Relaxed structures: ZrCuPb2

Biaxial strain was applied to ZrCuPb2 in the (001) plane. Positive strain is tensile. Indices refer to the conventional cell of the ordered crystal (P4/nmm). The atoms and the rest of the lattice relaxed, so that the only stress is the imposed one.

ZrCuPb2 (P4/nmm), +1.2% biaxial strain in the (001) plane, relaxed in PBEsol (VASP):
{"group": "P4/nmm", "origin": 2, "cell": {"a": 4.363, "c": 9.0}, "sites": [["Cu", "2a", 0.25, 0.75, 0], ["Pb", "2b", 0.25, 0.75, 0.5], ["Pb", "2c", 0.25, 0.25, 0.1777], ["Zr", "2c", 0.25, 0.25, 0.7714]]}

ZrCuPb2 (P4/nmm), +2.4% biaxial strain in the (001) plane, relaxed in PBEsol (VASP):
{"group": "P4/nmm", "origin": 2, "cell": {"a": 4.414, "c": 8.884}, "sites": [["Cu", "2a", 0.25, 0.75, 0], ["Pb", "2b", 0.25, 0.75, 0.5], ["Pb", "2c", 0.25, 0.25, 0.1786], ["Zr", "2c", 0.25, 0.25, 0.7749]]}

ZrCuPb2 (P4/nmm), +3.6% biaxial strain in the (001) plane, relaxed in PBEsol (VASP):
{"group": "P4/nmm", "origin": 2, "cell": {"a": 4.466, "c": 8.765}, "sites": [["Cu", "2a", 0.25, 0.75, 0], ["Pb", "2b", 0.25, 0.75, 0.5], ["Pb", "2c", 0.25, 0.25, 0.1802], ["Zr", "2c", 0.25, 0.25, 0.7787]]}

ZrCuPb2 (P4/nmm), +3.6% biaxial strain in the (001) plane, other dimensions held, relaxed in PBEsol (VASP):
{"group": "P4/nmm", "origin": 2, "cell": {"a": 4.466, "c": 9.102}, "sites": [["Cu", "2a", 0.25, 0.75, 0], ["Pb", "2b", 0.25, 0.75, 0.5], ["Pb", "2c", 0.25, 0.25, 0.1758], ["Zr", "2c", 0.25, 0.25, 0.7761]]}
